Relaxed structures: SiC

A uniaxial stress strained SiC along [110]. Positive strain is tensile. The atoms and the rest of the lattice relaxed, so that the only stress is the imposed one.

SiC (F-43m), -0.8% uniaxial strain along [110], relaxed in PBEsol (Quantum ESPRESSO):
{"group": "Imm2", "cell": {"a": 3.056, "b": 3.079, "c": 4.369}, "sites": [["C", "2a", 0, 0, 0.9996], ["Si", "2b", 0, 0.5, 0.7504]]}

SiC (F-43m), -0.8% uniaxial strain along [110], relaxed in PBE+D3(BJ) (VASP):
{"group": "Imm2", "cell": {"a": 3.049, "b": 3.072, "c": 4.36}, "sites": [["C", "2a", 0, 0, 0.0004], ["Si", "2b", 0, 0.5, 0.2496]]}

SiC (F-43m), -0.8% uniaxial strain along [110], relaxed in r2SCAN (GPAW):
{"group": "Imm2", "cell": {"a": 3.062, "b": 3.085, "c": 4.377}, "sites": [["C", "2a", 0, 0, 0.9997], ["Si", "2b", 0, 0.5, 0.7503]]}

SiC (F-43m), -0.8% uniaxial strain along [110], relaxed in optB88-vdW (CP2K):
{"group": "Imm2", "cell": {"a": 3.07, "b": 3.094, "c": 4.389}, "sites": [["C", "2a", 0, 0, 0.9997], ["Si", "2b", 0, 0.5, 0.7503]]}

SiC (F-43m), -1.6% uniaxial strain along [110], relaxed in PBEsol (Quantum ESPRESSO):
{"group": "Imm2", "cell": {"a": 3.031, "b": 3.077, "c": 4.382}, "sites": [["C", "2a", 0, 0, 0.9992], ["Si", "2b", 0, 0.5, 0.7508]]}

SiC (F-43m), -1.6% uniaxial strain along [110], relaxed in PBE+D3(BJ) (VASP):
{"group": "Imm2", "cell": {"a": 3.025, "b": 3.071, "c": 4.373}, "sites": [["C", "2a", 0, 0, 0.9992], ["Si", "2b", 0, 0.5, 0.7508]]}

SiC (F-43m), -1.6% uniaxial strain along [110], relaxed in r2SCAN (GPAW):
{"group": "Imm2", "cell": {"a": 3.038, "b": 3.084, "c": 4.389}, "sites": [["C", "2a", 0, 0, 0.0007], ["Si", "2b", 0, 0.5, 0.2493]]}

SiC (F-43m), -1.6% uniaxial strain along [110], relaxed in optB88-vdW (CP2K):
{"group": "Imm2", "cell": {"a": 3.046, "b": 3.092, "c": 4.4}, "sites": [["C", "2a", 0, 0, 0.9993], ["Si", "2b", 0, 0.5, 0.7507]]}

SiC (F-43m), -2.4% uniaxial strain along [110], relaxed in PBE+D3(BJ) (VASP):
{"group": "Imm2", "cell": {"a": 3.0, "b": 3.069, "c": 4.385}, "sites": [["C", "2a", 0, 0, 0.9988], ["Si", "2b", 0, 0.5, 0.7512]]}

SiC (F-43m), -2.4% uniaxial strain along [110], relaxed in r2SCAN (GPAW):
{"group": "Imm2", "cell": {"a": 3.013, "b": 3.082, "c": 4.401}, "sites": [["C", "2a", 0, 0, 0.9989], ["Si", "2b", 0, 0.5, 0.7511]]}

SiC (F-43m), -2.4% uniaxial strain along [110], relaxed in optB88-vdW (CP2K):
{"group": "Imm2", "cell": {"a": 3.021, "b": 3.091, "c": 4.411}, "sites": [["C", "2a", 0, 0, 0.999], ["Si", "2b", 0, 0.5, 0.751]]}

SiC (F-43m), -2.4% uniaxial strain along [110], other dimensions held, relaxed in PBEsol (Quantum ESPRESSO):
{"group": "Imm2", "cell": {"a": 3.006, "b": 3.08, "c": 4.356}, "sites": [["C", "2a", 0, 0, 0.9986], ["Si", "2b", 0, 0.5, 0.7514]]}

SiC (F-43m), -2.4% uniaxial strain along [110], other dimensions held, relaxed in PBE+D3(BJ) (VASP):
{"group": "Imm2", "cell": {"a": 3.0, "b": 3.074, "c": 4.347}, "sites": [["C", "2a", 0, 0, 0.9986], ["Si", "2b", 0, 0.5, 0.7514]]}

SiC (F-43m), -2.4% uniaxial strain along [110], other dimensions held, relaxed in r2SCAN (GPAW):
{"group": "Imm2", "cell": {"a": 3.013, "b": 3.087, "c": 4.366}, "sites": [["C", "2a", 0, 0, 0.9988], ["Si", "2b", 0, 0.5, 0.7512]]}

SiC (F-43m), -2.4% uniaxial strain along [110], other dimensions held, relaxed in optB88-vdW (CP2K):
{"group": "Imm2", "cell": {"a": 3.021, "b": 3.095, "c": 4.377}, "sites": [["C", "2a", 0, 0, 0.0011], ["Si", "2b", 0, 0.5, 0.2489]]}
